Sn6Pb5Si (P1)

Sn6Pb5Si was modelled from Sn6Ge5Si (Cm; itself made from Ge by substitution) by replacing Ge by Pb.

The geometry is from PBE (420 eV cutoff). Values from r2SCAN+SOC and the machine-learned potential PET-OMat-S follow a separate relaxation.

Computing times, on virtual CPUs of a shared Intel Xeon (Granite Rapids) server
Method | k-points | Work | Runs | Total CPU time
r2SCAN+SOC | 7×4×3 | 2 cells of 12 atoms, relaxed | 9 | 9.7 h
PET-OMat-S | n/a | 2 cells of 12 atoms, relaxed, with phonons and elastic constants | 337 | 9.5 min
This crystal was computed as one of a series. A total includes any relaxation, mostly from another method's geometry, and further runs for band edges, spin states, other properties or references, whose cells and meshes can differ.

The relaxed crystal lies within 0.1 Å of the higher symmetry Cm. In a test of crystals so near a higher symmetry, about one in twenty had stopped over 1 meV per atom short of its minimum. The density of states is a broadened average over interpolated bands, and can be 20% or more from the value at the Fermi level itself.

Property | Method and value
Formation energy (eV/atom) | PBE gives 0.180, PET-OMat-S gives 0.188
Volume per atom (Å³) | PBE gives 38.10, r2SCAN+SOC gives 36.49, PET-OMat-S gives 37.85
Bulk modulus (GPa) | PET-OMat-S gives 31
Density of states within 0.4 eV of E_F (states/eV per atom) | PBE gives 0.24, r2SCAN+SOC gives 0.16

It has no band gap in PBE, and the states at the Fermi level are mainly Pb p and Sn p.

At 0 K, PET-OMat-S finds no imaginary vibration in a supercell of 48 atoms. In PBE it is unstable against its elements.

The crystal is triclinic (P1). Its primitive cell in extended XYZ format, in Å:
12
Lattice="-0.0045 4.7181 0.0009 2.764 -0.0041 -7.7861 -9.6837 2.3671 -7.7885" pbc="T T T"
Si -1.273 2.357 -10.646
Pb -6.908 2.366 -15.547
Pb -2.763 4.716 -6.805
Pb -6.83 2.372 -6.746
Pb -3.88 2.353 -11.528
Pb -5.622 4.708 -10.778
Sn 1.28 2.356 -6.853
Sn -1.372 2.358 -7.967
Sn -5.509 4.735 -7.857
Sn 1.23 2.36 -3.971
Sn -0.091 4.717 -2.926
Sn -2.891 4.722 -3.762